Relaxed structures: HfTiNi2Sn2

Biaxial strain was applied to HfTiNi2Sn2 in the (100) plane. Positive strain is tensile. Indices refer to the conventional cell of the ordered crystal (Pmn21). On the cubic axes of the simpler crystal in which Ti and Hf aren't told apart, (100) is of the type {110}. The atoms and the rest of the lattice relaxed, so that the only stress is the imposed one.

HfTiNi2Sn2 (Pmn21), +1.5% biaxial strain in the (100) plane, relaxed in PBE:
{"group": "Pmn2_1", "cell": {"a": 4.227, "b": 8.661, "c": 6.139}, "sites": [["Hf", "2a", 0, 0.6252, 0.0001], ["Ni", "2a", 0, 0.3706, 0.7526], ["Ni", "2a", 0, 0.8786, 0.7468], ["Sn", "2a", 0, 0.1198, 0.4986], ["Sn", "2a", 0, 0.6307, 0.504], ["Ti", "2a", 0, 0.1245, 0.9979]]}

HfTiNi2Sn2 (Pmn21), +3% biaxial strain in the (100) plane, relaxed in PBE:
{"group": "Pmn2_1", "cell": {"a": 4.182, "b": 8.789, "c": 6.23}, "sites": [["Hf", "2a", 0, 0.6251, 0.9984], ["Ni", "2a", 0, 0.371, 0.7515], ["Ni", "2a", 0, 0.8781, 0.7458], ["Sn", "2a", 0, 0.1195, 0.5014], ["Sn", "2a", 0, 0.631, 0.5048], ["Ti", "2a", 0, 0.1247, 0.998]]}

HfTiNi2Sn2 (Pmn21), +4.5% biaxial strain in the (100) plane, relaxed in PBE:
{"group": "Pmn2_1", "cell": {"a": 4.137, "b": 8.917, "c": 6.321}, "sites": [["Hf", "2a", 0, 0.625, 0.9967], ["Ni", "2a", 0, 0.3715, 0.7504], ["Ni", "2a", 0, 0.8776, 0.7448], ["Sn", "2a", 0, 0.1193, 0.5042], ["Sn", "2a", 0, 0.6312, 0.5058], ["Ti", "2a", 0, 0.1248, 0.9981]]}

HfTiNi2Sn2 (Pmn21), +4.5% biaxial strain in the (100) plane, other dimensions held, relaxed in PBE:
{"group": "Pmn2_1", "cell": {"a": 4.272, "b": 8.917, "c": 6.321}, "sites": [["Hf", "2a", 0, 0.6252, 0.9994], ["Ni", "2a", 0, 0.3714, 0.7514], ["Ni", "2a", 0, 0.8778, 0.7461], ["Sn", "2a", 0, 0.1197, 0.5006], ["Sn", "2a", 0, 0.6308, 0.5039], ["Ti", "2a", 0, 0.1247, 0.9987]]}
